Relaxed structures: Mn3O4

In Mn3O4, one Mn atom in 12 (site 1 of 2) was replaced by Cu or Cd. All runs used one cell of 28 atoms, in which the atoms and the lattice relaxed.

Mn3O4 (I41/amd), spin-polarized, not the ground state, relaxed in PBE (Quantum ESPRESSO):
{"group": "I4_1/amd", "origin": 2, "cell": {"a": 5.819, "c": 9.613}, "sites": [["Mn", "4b", 0, 0.25, 0.375], ["Mn", "8c", 0, 0, 0], ["O", "16h", 0, 0.0269, 0.7544]]}

Mn3O4 (I41/amd), spin-polarized, not the ground state, relaxed in revPBE (SIESTA):
{"group": "I4_1/amd", "origin": 2, "cell": {"a": 5.865, "c": 9.641}, "sites": [["Mn", "4b", 0, 0.25, 0.375], ["Mn", "8c", 0, 0, 0], ["O", "16h", 0, 0.0265, 0.7558]]}

Cu substituting for Mn (site 1 of 2) in Mn3O4 (I41/amd), 1 in 12, spin-polarized, not the ground state, relaxed in PBE (Quantum ESPRESSO):
{"group": "P-4m2", "cell": {"a": 5.822, "c": 9.376}, "sites": [["Cu", "1a", 0, 0, 0], ["Mn", "1c", 0.5, 0.5, 0.5], ["Mn", "2g", 0, 0.5, 0.2464], ["Mn", "4j", 0, 0.2494, 0.6289], ["Mn", "4k", 0.2462, 0.5, 0.8778], ["O", "4j", 0, 0.2234, 0.3787], ["O", "4j", 0, 0.2773, 0.8668], ["O", "4k", 0.2233, 0.5, 0.6285], ["O", "4k", 0.2775, 0.5, 0.119]]}

Cu substituting for Mn (site 1 of 2) in Mn3O4 (I41/amd), 1 in 12, spin-polarized, not the ground state, relaxed in revPBE (SIESTA):
{"group": "P-4m2", "cell": {"a": 5.871, "c": 9.417}, "sites": [["Cu", "1a", 0, 0, 0], ["Mn", "1c", 0.5, 0.5, 0.5], ["Mn", "2g", 0, 0.5, 0.2464], ["Mn", "4j", 0, 0.2494, 0.6283], ["Mn", "4k", 0.2463, 0.5, 0.8776], ["O", "4j", 0, 0.2237, 0.3809], ["O", "4j", 0, 0.2777, 0.8647], ["O", "4k", 0.2236, 0.5, 0.63], ["O", "4k", 0.2773, 0.5, 0.1174]]}

Cd substituting for Mn (site 1 of 2) in Mn3O4 (I41/amd), 1 in 12, spin-polarized, not the ground state, relaxed in PBE (Quantum ESPRESSO):
{"group": "P-4m2", "cell": {"a": 5.83, "c": 9.771}, "sites": [["Cd", "1a", 0, 0, 0], ["Mn", "1c", 0.5, 0.5, 0.5], ["Mn", "2g", 0, 0.5, 0.2523], ["Mn", "4j", 0, 0.25, 0.6235], ["Mn", "4k", 0.252, 0.5, 0.8683], ["O", "4j", 0, 0.2232, 0.3801], ["O", "4j", 0, 0.2849, 0.8561], ["O", "4k", 0.2238, 0.5, 0.6264], ["O", "4k", 0.2769, 0.5, 0.1227]]}

Cd substituting for Mn (site 1 of 2) in Mn3O4 (I41/amd), 1 in 12, spin-polarized, not the ground state, relaxed in revPBE (SIESTA):
{"group": "P-4m2", "cell": {"a": 5.869, "c": 9.804}, "sites": [["Cd", "1a", 0, 0, 0], ["Mn", "1c", 0.5, 0.5, 0.5], ["Mn", "2g", 0, 0.5, 0.2524], ["Mn", "4j", 0, 0.2502, 0.6233], ["Mn", "4k", 0.2518, 0.5, 0.8694], ["O", "4j", 0, 0.2239, 0.382], ["O", "4j", 0, 0.2842, 0.855], ["O", "4k", 0.2245, 0.5, 0.628], ["O", "4k", 0.2759, 0.5, 0.1202]]}
